Relaxed structures: Si5C3

A uniaxial stress strained Si5C3 along [100]. Positive strain is tensile. Indices refer to the conventional cell of the ordered crystal (Pm). The atoms and the rest of the lattice relaxed, so that the only stress is the imposed one.

Si5C3 (Pm), relaxed in r2SCAN (VASP):
{"group": "Pm", "cell": {"a": 5.733, "b": 3.176, "c": 5.891, "beta": 108.69}, "sites": [["C", "1a", 0.2648, 0, 0.7866], ["C", "1a", 0.3601, 0, 0.0868], ["C", "1b", 0.7505, 0.5, 0.751], ["Si", "1a", 0.7031, 0, 0.2456], ["Si", "1a", 0.8888, 0, 0.6596], ["Si", "1b", 0.2744, 0.5, 0.2277], ["Si", "1b", 0.3912, 0.5, 0.661], ["Si", "1b", 0.8672, 0.5, 0.0816]]}

Si5C3 (Pm), relaxed in rev-vdW-DF2 (CP2K):
{"group": "Pm", "cell": {"a": 5.752, "b": 3.196, "c": 5.899, "beta": 108.67}, "sites": [["C", "1a", 0.2652, 0, 0.7871], ["C", "1a", 0.3602, 0, 0.0871], ["C", "1b", 0.7508, 0.5, 0.751], ["Si", "1a", 0.704, 0, 0.2448], ["Si", "1a", 0.8886, 0, 0.6587], ["Si", "1b", 0.2733, 0.5, 0.2277], ["Si", "1b", 0.3914, 0.5, 0.6608], ["Si", "1b", 0.8666, 0.5, 0.0827]]}

Si5C3 (Pm), -1% uniaxial strain along [100], relaxed in r2SCAN (VASP):
{"group": "Pm", "cell": {"a": 5.677, "b": 3.183, "c": 5.888, "beta": 108.37}, "sites": [["C", "1a", 0.2647, 0, 0.7868], ["C", "1a", 0.3594, 0, 0.0867], ["C", "1b", 0.7509, 0.5, 0.7508], ["Si", "1a", 0.7038, 0, 0.2461], ["Si", "1a", 0.8894, 0, 0.6597], ["Si", "1b", 0.2747, 0.5, 0.228], ["Si", "1b", 0.3909, 0.5, 0.6611], ["Si", "1b", 0.8662, 0.5, 0.0807]]}

Si5C3 (Pm), -1% uniaxial strain along [100], relaxed in PBEsol (GPAW):
{"group": "Pm", "cell": {"a": 5.684, "b": 3.128, "c": 5.913, "beta": 107.9}, "sites": [["C", "1a", 0.2657, 0, 0.7891], ["C", "1a", 0.3567, 0, 0.0775], ["C", "1b", 0.75, 0.5, 0.7517], ["Si", "1a", 0.696, 0, 0.2516], ["Si", "1a", 0.8934, 0, 0.6611], ["Si", "1b", 0.2777, 0.5, 0.2296], ["Si", "1b", 0.3917, 0.5, 0.6602], ["Si", "1b", 0.8688, 0.5, 0.0794]]}

Si5C3 (Pm), -1% uniaxial strain along [100], relaxed in rev-vdW-DF2 (CP2K):
{"group": "Pm", "cell": {"a": 5.694, "b": 3.203, "c": 5.895, "beta": 108.34}, "sites": [["C", "1a", 0.2652, 0, 0.7872], ["C", "1a", 0.3595, 0, 0.087], ["C", "1b", 0.7514, 0.5, 0.7509], ["Si", "1a", 0.7046, 0, 0.2454], ["Si", "1a", 0.8893, 0, 0.6588], ["Si", "1b", 0.2734, 0.5, 0.2279], ["Si", "1b", 0.3911, 0.5, 0.6608], ["Si", "1b", 0.8656, 0.5, 0.0819]]}

Si5C3 (Pm), +1% uniaxial strain along [100], relaxed in r2SCAN (VASP):
{"group": "Pm", "cell": {"a": 5.792, "b": 3.17, "c": 5.894, "beta": 108.99}, "sites": [["C", "1a", 0.2649, 0, 0.7866], ["C", "1a", 0.3609, 0, 0.0871], ["C", "1b", 0.7499, 0.5, 0.751], ["Si", "1a", 0.7025, 0, 0.245], ["Si", "1a", 0.888, 0, 0.6594], ["Si", "1b", 0.2743, 0.5, 0.2275], ["Si", "1b", 0.3913, 0.5, 0.6611], ["Si", "1b", 0.8682, 0.5, 0.0823]]}

Si5C3 (Pm), +1% uniaxial strain along [100], relaxed in PBEsol (GPAW):
{"group": "Pm", "cell": {"a": 5.798, "b": 3.111, "c": 5.919, "beta": 108.59}, "sites": [["C", "1a", 0.2654, 0, 0.7885], ["C", "1a", 0.3582, 0, 0.0776], ["C", "1b", 0.7485, 0.5, 0.7521], ["Si", "1a", 0.695, 0, 0.2504], ["Si", "1a", 0.8918, 0, 0.6613], ["Si", "1b", 0.2777, 0.5, 0.229], ["Si", "1b", 0.392, 0.5, 0.6603], ["Si", "1b", 0.8713, 0.5, 0.0809]]}

Si5C3 (Pm), +1% uniaxial strain along [100], relaxed in rev-vdW-DF2 (CP2K):
{"group": "Pm", "cell": {"a": 5.809, "b": 3.189, "c": 5.902, "beta": 108.98}, "sites": [["C", "1a", 0.2653, 0, 0.787], ["C", "1a", 0.3608, 0, 0.0872], ["C", "1b", 0.7503, 0.5, 0.7512], ["Si", "1a", 0.7033, 0, 0.2442], ["Si", "1a", 0.8878, 0, 0.6586], ["Si", "1b", 0.2731, 0.5, 0.2274], ["Si", "1b", 0.3916, 0.5, 0.6609], ["Si", "1b", 0.8676, 0.5, 0.0835]]}

Si5C3 (Pm), +2% uniaxial strain along [100], relaxed in r2SCAN (VASP):
{"group": "Pm", "cell": {"a": 5.85, "b": 3.163, "c": 5.895, "beta": 109.26}, "sites": [["C", "1a", 0.2652, 0, 0.7866], ["C", "1a", 0.3615, 0, 0.0871], ["C", "1b", 0.7496, 0.5, 0.7512], ["Si", "1a", 0.7017, 0, 0.2444], ["Si", "1a", 0.8872, 0, 0.6593], ["Si", "1b", 0.274, 0.5, 0.2271], ["Si", "1b", 0.3916, 0.5, 0.6611], ["Si", "1b", 0.8691, 0.5, 0.0832]]}

Si5C3 (Pm), +2% uniaxial strain along [100], relaxed in PBEsol (GPAW):
{"group": "Pm", "cell": {"a": 5.856, "b": 3.105, "c": 5.919, "beta": 108.96}, "sites": [["C", "1a", 0.2654, 0, 0.7883], ["C", "1a", 0.359, 0, 0.0779], ["C", "1b", 0.7476, 0.5, 0.7521], ["Si", "1a", 0.6948, 0, 0.2496], ["Si", "1a", 0.8907, 0, 0.6614], ["Si", "1b", 0.2777, 0.5, 0.2286], ["Si", "1b", 0.3921, 0.5, 0.6605], ["Si", "1b", 0.8726, 0.5, 0.0817]]}

Si5C3 (Pm), +2% uniaxial strain along [100], relaxed in rev-vdW-DF2 (CP2K):
{"group": "Pm", "cell": {"a": 5.867, "b": 3.183, "c": 5.904, "beta": 109.29}, "sites": [["C", "1a", 0.2656, 0, 0.7869], ["C", "1a", 0.3615, 0, 0.0873], ["C", "1b", 0.7498, 0.5, 0.7513], ["Si", "1a", 0.7027, 0, 0.2436], ["Si", "1a", 0.8868, 0, 0.6585], ["Si", "1b", 0.2731, 0.5, 0.2271], ["Si", "1b", 0.3919, 0.5, 0.6611], ["Si", "1b", 0.8687, 0.5, 0.0843]]}

Si5C3 (Pm), +2% uniaxial strain along [100], other dimensions held, relaxed in r2SCAN (VASP):
{"group": "Pm", "cell": {"a": 5.85, "b": 3.178, "c": 5.904, "beta": 109.06}, "sites": [["C", "1a", 0.2656, 0, 0.787], ["C", "1a", 0.3616, 0, 0.0875], ["C", "1b", 0.7498, 0.5, 0.7512], ["Si", "1a", 0.7021, 0, 0.2439], ["Si", "1a", 0.8869, 0, 0.6591], ["Si", "1b", 0.2736, 0.5, 0.2269], ["Si", "1b", 0.3918, 0.5, 0.6614], ["Si", "1b", 0.8687, 0.5, 0.0829]]}

Si5C3 (Pm), +2% uniaxial strain along [100], other dimensions held, relaxed in PBEsol (GPAW):
{"group": "Pm", "cell": {"a": 5.856, "b": 3.119, "c": 5.927, "beta": 108.55}, "sites": [["C", "1a", 0.2663, 0, 0.7888], ["C", "1a", 0.3586, 0, 0.078], ["C", "1b", 0.7485, 0.5, 0.7523], ["Si", "1a", 0.6941, 0, 0.2495], ["Si", "1a", 0.8912, 0, 0.661], ["Si", "1b", 0.2766, 0.5, 0.2282], ["Si", "1b", 0.3931, 0.5, 0.6608], ["Si", "1b", 0.8716, 0.5, 0.0814]]}

Si5C3 (Pm), +2% uniaxial strain along [100], other dimensions held, relaxed in rev-vdW-DF2 (CP2K):
{"group": "Pm", "cell": {"a": 5.867, "b": 3.196, "c": 5.914, "beta": 109.01}, "sites": [["C", "1a", 0.2661, 0, 0.7873], ["C", "1a", 0.3614, 0, 0.0876], ["C", "1b", 0.7501, 0.5, 0.7515], ["Si", "1a", 0.7027, 0, 0.2433], ["Si", "1a", 0.8868, 0, 0.6583], ["Si", "1b", 0.2725, 0.5, 0.2268], ["Si", "1b", 0.3922, 0.5, 0.6613], ["Si", "1b", 0.8681, 0.5, 0.084]]}
